Relaxed structures: Pb6S5Se

In Pb6S5Se, every Pb atom was replaced by Cd, Sn or Hg. Each began in the structure of Pb6S5Se, and the atoms and the lattice relaxed within its symmetry.

Hg6S5Se (P-3m1), held on the lattice of Pb6S5Se, relaxed in PBEsol (VASP):
{"group": "P-3m1", "cell": {"a": 4.195, "c": 20.569}, "sites": [["Hg", "2c", 0, 0, 0.2656], ["Hg", "2d", "1/3", "2/3", 0.4234], ["Hg", "2d", "1/3", "2/3", 0.9075], ["S", "1b", 0, 0, 0.5], ["S", "2d", "1/3", "2/3", 0.1573], ["S", "2d", "1/3", "2/3", 0.6708], ["Se", "1a", 0, 0, 0]]}
